Computed properties of Zn2GeVAs4 (I-42m)

Zn2GeVAs4 was built from Zn2GeSiAs4 (I-42m) by replacing Si by V.

r2SCAN: meta-GGA DFT (VASP), gave the structure
PBEsol: plane-wave DFT (VASP), relaxed for itself
PBEsol+SOC: plane-wave DFT (VASP), at the r2SCAN geometry
MACE-MPA-0: machine-learned potential, relaxed for itself

Computing times, on virtual CPUs of a shared AMD EPYC server
Method | k-points | One run
r2SCAN (VASP) | 9×9×9 | not given
r2SCAN (GPAW) | 9×9×9 | 14 min on 8 CPUs
PBEsol (VASP) | 9×9×9 | not given
PBEsol+SOC (VASP) | 9×9×9 | not given
mBEEF (VASP) | 9×9×9 | not given
HSE06 (VASP) | 5×5×5 | not given
MACE-MPA-0 | n/a | under 1 s on 1 CPU
PBEsol+DMFT (w2dynamics) | 6×6×6 | not given
One run is the wall time to compute the 8-atom cell from scratch, at fixed geometry with those k-points, plus any analysis of its bands, orbitals and charges, which differs between methods. DMFT's k-points and times are for primitive cells, which can have fewer atoms, and one run covers its bands and all the iterations of its loop.

r2SCAN tends to overstate a metal's moments. The density of states is a broadened average over interpolated bands, and can be 20% or more from the value at the Fermi level itself. Bulk Zn2GeVAs4 was computed with parallel spins. At its relaxed geometry under PBEsol, one antiparallel start ends about 30 meV per magnetic atom lower, so the moment, gap and stability given are not the ground state's.

Property | Method and value
Formation energy (eV/atom) | r2SCAN gives −0.175, PBEsol gives −0.003, MACE-MPA-0 gives −0.072
Spin moment per atom (μB) | r2SCAN gives 0.13, PBEsol gives 0.12, PBEsol+SOC gives 0.12
Volume per atom (Å³) | r2SCAN gives 22.44, PBEsol gives 22.13, MACE-MPA-0 gives 23.30
Bulk modulus (GPa) | MACE-MPA-0 gives 59
Density of states at E_F (states/eV per atom) | r2SCAN gives 0.14, PBEsol gives 0.26, PBEsol+SOC gives 0.26

It has no band gap in r2SCAN, and the states at the Fermi level are mainly V d and As p. Dynamical mean-field theory (PBEsol+DMFT in w2dynamics; U = 4.9 eV and J = 0.64 eV on V d; a static U of 2 eV on As p) describes the paramagnet at 600 K. Such results depend on U and J, and some true Mott insulators stay metals. The paramagnet is a metal whose quasiparticles are damped, so its mass enhancement is rough. It has a mass enhancement of 2.6 and unscreened d moments of up to 1.2 μB.

At 0 K, MACE-MPA-0 finds no imaginary vibration in a supercell of 64 atoms.

The crystal is tetragonal (I-42m). Its primitive cell in fractional coordinates:
a, b, c = 6.858, 6.858, 6.858 Å; α, β, γ = 131.04°, 131.04°, 71.75°
V 0.5 0.5 0
Zn 0.25 0.75 0.5
Zn 0.75 0.25 0.5
Ge 0 0 0
As 0.1293 0.6245 0
As 0.3755 0.3755 0.5048
As 0.6245 0.1293 0
As 0.8707 0.8707 0.4952